Relaxed structures: SrZn2O3

In SrZn2O3, one Zn atom in 18 was replaced by Ga or Hg. All runs used one cell of 54 atoms, in which the atoms and the lattice relaxed.

SrZn2O3 (Immm), relaxed in r2SCAN+D3(BJ):
{"group": "Immm", "cell": {"a": 3.303, "b": 4.243, "c": 10.406}, "sites": [["O", "2c", 0, 0, 0.5], ["O", "4j", 0, 0.5, 0.3019], ["Sr", "2a", 0, 0, 0], ["Zn", "4i", 0, 0, 0.312]]}

SrZn2O3 (Immm), relaxed in PBEsol0+SOC:
{"group": "Immm", "cell": {"a": 3.285, "b": 4.226, "c": 10.336}, "sites": [["O", "2c", 0, 0, 0.5], ["O", "4j", 0, 0.5, 0.3018], ["Sr", "2a", 0, 0, 0], ["Zn", "4i", 0, 0, 0.3118]]}

Ga substituting for Zn in SrZn2O3 (Immm), 1 in 18, relaxed in r2SCAN:
{"group": "Imm2", "cell": {"a": 10.0, "b": 12.762, "c": 10.484}, "sites": [["Ga", "2a", 0, 0, 0.0612], ["O", "2a", 0, 0, 0.2411], ["O", "2b", 0, 0.5, 0.0532], ["O", "2b", 0, 0.5, 0.4464], ["O", "4c", 0.1587, 0, 0.9564], ["O", "4c", 0.1662, 0.5, 0.7511], ["O", "4c", 0.1674, 0, 0.5497], ["O", "4d", 0, 0.1581, 0.0537], ["O", "4d", 0, 0.1646, 0.4457], ["O", "4d", 0, 0.3313, 0.2489], ["O", "8e", 0.1646, 0.3314, 0.9491], ["O", "8e", 0.1661, 0.3335, 0.5517], ["O", "8e", 0.1676, 0.164, 0.7503], ["Sr", "2a", 0, 0, 0.745], ["Sr", "4c", 0.1665, 0.5, 0.249], ["Sr", "4d", 0, 0.3338, 0.75], ["Sr", "8e", 0.1683, 0.1698, 0.2508], ["Zn", "2a", 0, 0, 0.4355], ["Zn", "4c", 0.1648, 0.5, 0.5634], ["Zn", "4c", 0.1661, 0.5, 0.9382], ["Zn", "4d", 0, 0.3332, 0.4378], ["Zn", "4d", 0, 0.3345, 0.0621], ["Zn", "8e", 0.1663, 0.1662, 0.5612], ["Zn", "8e", 0.1676, 0.1679, 0.9383]]}

Ga substituting for Zn in SrZn2O3 (Immm), 1 in 18, relaxed in PBEsol:
{"group": "Imm2", "cell": {"a": 9.947, "b": 12.747, "c": 10.448}, "sites": [["Ga", "2a", 0, 0, 0.0616], ["O", "2a", 0, 0, 0.2421], ["O", "2b", 0, 0.5, 0.0543], ["O", "2b", 0, 0.5, 0.4453], ["O", "4c", 0.1593, 0, 0.955], ["O", "4c", 0.166, 0.5, 0.7511], ["O", "4c", 0.1673, 0, 0.5507], ["O", "4d", 0, 0.1584, 0.0546], ["O", "4d", 0, 0.1647, 0.4449], ["O", "4d", 0, 0.331, 0.2489], ["O", "8e", 0.1646, 0.3315, 0.948], ["O", "8e", 0.1661, 0.3334, 0.5528], ["O", "8e", 0.1678, 0.1638, 0.7502], ["Sr", "2a", 0, 0, 0.7447], ["Sr", "4c", 0.1666, 0.5, 0.2489], ["Sr", "4d", 0, 0.3341, 0.75], ["Sr", "8e", 0.1682, 0.1701, 0.251], ["Zn", "2a", 0, 0, 0.4354], ["Zn", "4c", 0.1648, 0.5, 0.5636], ["Zn", "4c", 0.1662, 0.5, 0.938], ["Zn", "4d", 0, 0.3333, 0.4377], ["Zn", "4d", 0, 0.3343, 0.0621], ["Zn", "8e", 0.1663, 0.1663, 0.5614], ["Zn", "8e", 0.1676, 0.1678, 0.938]]}

Ga substituting for Zn in SrZn2O3 (Immm), 1 in 18, relaxed in r2SCAN+D3(BJ):
{"group": "Imm2", "cell": {"a": 9.941, "b": 12.711, "c": 10.456}, "sites": [["Ga", "2a", 0, 0, 0.0612], ["O", "2a", 0, 0, 0.2412], ["O", "2b", 0, 0.5, 0.0538], ["O", "2b", 0, 0.5, 0.4459], ["O", "4c", 0.1589, 0, 0.9557], ["O", "4c", 0.1662, 0.5, 0.751], ["O", "4c", 0.1673, 0, 0.5503], ["O", "4d", 0, 0.1583, 0.0541], ["O", "4d", 0, 0.1647, 0.4452], ["O", "4d", 0, 0.3312, 0.2489], ["O", "8e", 0.1646, 0.3316, 0.9486], ["O", "8e", 0.1662, 0.3335, 0.5522], ["O", "8e", 0.1675, 0.1641, 0.7503], ["Sr", "2a", 0, 0, 0.7451], ["Sr", "4c", 0.1665, 0.5, 0.2491], ["Sr", "4d", 0, 0.3339, 0.75], ["Sr", "8e", 0.1683, 0.1697, 0.2509], ["Zn", "2a", 0, 0, 0.4353], ["Zn", "4c", 0.1648, 0.5, 0.5634], ["Zn", "4c", 0.1661, 0.5, 0.9382], ["Zn", "4d", 0, 0.3332, 0.4377], ["Zn", "4d", 0, 0.3343, 0.0622], ["Zn", "8e", 0.1663, 0.1662, 0.5613], ["Zn", "8e", 0.1676, 0.168, 0.9381]]}

Hg substituting for Zn in SrZn2O3 (Immm), 1 in 18, relaxed in r2SCAN:
{"group": "Imm2", "cell": {"a": 9.988, "b": 12.866, "c": 10.519}, "sites": [["Hg", "2a", 0, 0, 0.0678], ["O", "2a", 0, 0, 0.2712], ["O", "2b", 0, 0.5, 0.0481], ["O", "2b", 0, 0.5, 0.4487], ["O", "4c", 0.1667, 0, 0.5585], ["O", "4c", 0.1688, 0.5, 0.7481], ["O", "4c", 0.1797, 0, 0.9323], ["O", "4d", 0, 0.1694, 0.4526], ["O", "4d", 0, 0.1781, 0.0441], ["O", "4d", 0, 0.334, 0.25], ["O", "8e", 0.1663, 0.1723, 0.7497], ["O", "8e", 0.1682, 0.3343, 0.5508], ["O", "8e", 0.1699, 0.3367, 0.9482], ["Sr", "2a", 0, 0, 0.7526], ["Sr", "4c", 0.1648, 0.5, 0.2475], ["Sr", "4d", 0, 0.3349, 0.7494], ["Sr", "8e", 0.1673, 0.1684, 0.2528], ["Zn", "2a", 0, 0, 0.4524], ["Zn", "4c", 0.1663, 0.5, 0.5602], ["Zn", "4c", 0.1703, 0.5, 0.9368], ["Zn", "4d", 0, 0.3345, 0.4384], ["Zn", "4d", 0, 0.3373, 0.0606], ["Zn", "8e", 0.1664, 0.1678, 0.5635], ["Zn", "8e", 0.1699, 0.1691, 0.9355]]}

Hg substituting for Zn in SrZn2O3 (Immm), 1 in 18, relaxed in PBEsol:
{"group": "Imm2", "cell": {"a": 9.937, "b": 12.847, "c": 10.48}, "sites": [["Hg", "2a", 0, 0, 0.0674], ["O", "2a", 0, 0, 0.2708], ["O", "2b", 0, 0.5, 0.049], ["O", "2b", 0, 0.5, 0.4476], ["O", "4c", 0.1668, 0, 0.5598], ["O", "4c", 0.1688, 0.5, 0.7481], ["O", "4c", 0.1796, 0, 0.931], ["O", "4d", 0, 0.1693, 0.4515], ["O", "4d", 0, 0.1781, 0.0453], ["O", "4d", 0, 0.3341, 0.25], ["O", "8e", 0.1662, 0.1729, 0.7497], ["O", "8e", 0.1682, 0.3344, 0.5517], ["O", "8e", 0.1698, 0.3367, 0.9474], ["Sr", "2a", 0, 0, 0.7527], ["Sr", "4c", 0.1645, 0.5, 0.2475], ["Sr", "4d", 0, 0.3349, 0.7494], ["Sr", "8e", 0.1673, 0.1683, 0.2527], ["Zn", "2a", 0, 0, 0.4523], ["Zn", "4c", 0.1664, 0.5, 0.5604], ["Zn", "4c", 0.1704, 0.5, 0.9367], ["Zn", "4d", 0, 0.3345, 0.4382], ["Zn", "4d", 0, 0.3374, 0.0609], ["Zn", "8e", 0.1664, 0.1678, 0.5637], ["Zn", "8e", 0.1698, 0.1689, 0.9355]]}

Hg substituting for Zn in SrZn2O3 (Immm), 1 in 18, relaxed in r2SCAN+D3(BJ):
{"group": "Imm2", "cell": {"a": 9.928, "b": 12.814, "c": 10.492}, "sites": [["Hg", "2a", 0, 0, 0.068], ["O", "2a", 0, 0, 0.2713], ["O", "2b", 0, 0.5, 0.0484], ["O", "2b", 0, 0.5, 0.4481], ["O", "4c", 0.1669, 0, 0.5589], ["O", "4c", 0.1689, 0.5, 0.7481], ["O", "4c", 0.1797, 0, 0.932], ["O", "4d", 0, 0.1693, 0.4521], ["O", "4d", 0, 0.1781, 0.0449], ["O", "4d", 0, 0.334, 0.25], ["O", "8e", 0.1662, 0.1721, 0.7497], ["O", "8e", 0.1682, 0.3343, 0.5514], ["O", "8e", 0.1698, 0.3366, 0.9476], ["Sr", "2a", 0, 0, 0.7526], ["Sr", "4c", 0.1647, 0.5, 0.2474], ["Sr", "4d", 0, 0.3348, 0.7495], ["Sr", "8e", 0.1671, 0.1683, 0.2526], ["Zn", "2a", 0, 0, 0.4524], ["Zn", "4c", 0.1663, 0.5, 0.5604], ["Zn", "4c", 0.1704, 0.5, 0.9366], ["Zn", "4d", 0, 0.3345, 0.4383], ["Zn", "4d", 0, 0.3373, 0.0607], ["Zn", "8e", 0.1665, 0.1678, 0.5636], ["Zn", "8e", 0.1699, 0.169, 0.9355]]}

Hg substituting for Zn in SrZn2O3 (Immm), 1 in 18, relaxed in HSE06:
{"group": "Imm2", "cell": {"a": 9.997, "b": 12.914, "c": 10.518}, "sites": [["Hg", "2a", 0, 0, 0.0673], ["O", "2a", 0, 0, 0.2694], ["O", "2b", 0, 0.5, 0.0487], ["O", "2b", 0, 0.5, 0.4487], ["O", "4c", 0.1664, 0, 0.5588], ["O", "4c", 0.1687, 0.5, 0.7481], ["O", "4c", 0.1785, 0, 0.9326], ["O", "4d", 0, 0.1691, 0.4523], ["O", "4d", 0, 0.1775, 0.0447], ["O", "4d", 0, 0.3341, 0.2501], ["O", "8e", 0.1664, 0.1729, 0.7497], ["O", "8e", 0.1682, 0.3343, 0.5506], ["O", "8e", 0.1699, 0.3368, 0.9482], ["Sr", "2a", 0, 0, 0.7523], ["Sr", "4c", 0.1649, 0.5, 0.2481], ["Sr", "4d", 0, 0.3351, 0.7493], ["Sr", "8e", 0.1676, 0.1686, 0.2529], ["Zn", "2a", 0, 0, 0.4514], ["Zn", "4c", 0.1664, 0.5, 0.5599], ["Zn", "4c", 0.1701, 0.5, 0.9373], ["Zn", "4d", 0, 0.3345, 0.4385], ["Zn", "4d", 0, 0.3371, 0.0606], ["Zn", "8e", 0.1663, 0.1678, 0.5633], ["Zn", "8e", 0.1694, 0.1693, 0.9358]]}

Hg substituting for Zn in SrZn2O3 (Immm), 1 in 18, relaxed in PBEsol0+SOC:
{"group": "Imm2", "cell": {"a": 9.874, "b": 12.767, "c": 10.41}, "sites": [["Hg", "2a", 0, 0, 0.0678], ["O", "2a", 0, 0, 0.2696], ["O", "2b", 0, 0.5, 0.0487], ["O", "2b", 0, 0.5, 0.4482], ["O", "4c", 0.1668, 0, 0.5588], ["O", "4c", 0.1688, 0.5, 0.7481], ["O", "4c", 0.1783, 0, 0.933], ["O", "4d", 0, 0.169, 0.4519], ["O", "4d", 0, 0.1777, 0.0449], ["O", "4d", 0, 0.3341, 0.2501], ["O", "8e", 0.1664, 0.1723, 0.7497], ["O", "8e", 0.1681, 0.3343, 0.551], ["O", "8e", 0.1698, 0.3366, 0.9478], ["Sr", "2a", 0, 0, 0.7526], ["Sr", "4c", 0.1649, 0.5, 0.248], ["Sr", "4d", 0, 0.3349, 0.7494], ["Sr", "8e", 0.1673, 0.1684, 0.2526], ["Zn", "2a", 0, 0, 0.4517], ["Zn", "4c", 0.1663, 0.5, 0.5601], ["Zn", "4c", 0.1701, 0.5, 0.937], ["Zn", "4d", 0, 0.3344, 0.4384], ["Zn", "4d", 0, 0.3372, 0.0607], ["Zn", "8e", 0.1664, 0.1677, 0.5633], ["Zn", "8e", 0.1695, 0.1693, 0.9358]]}
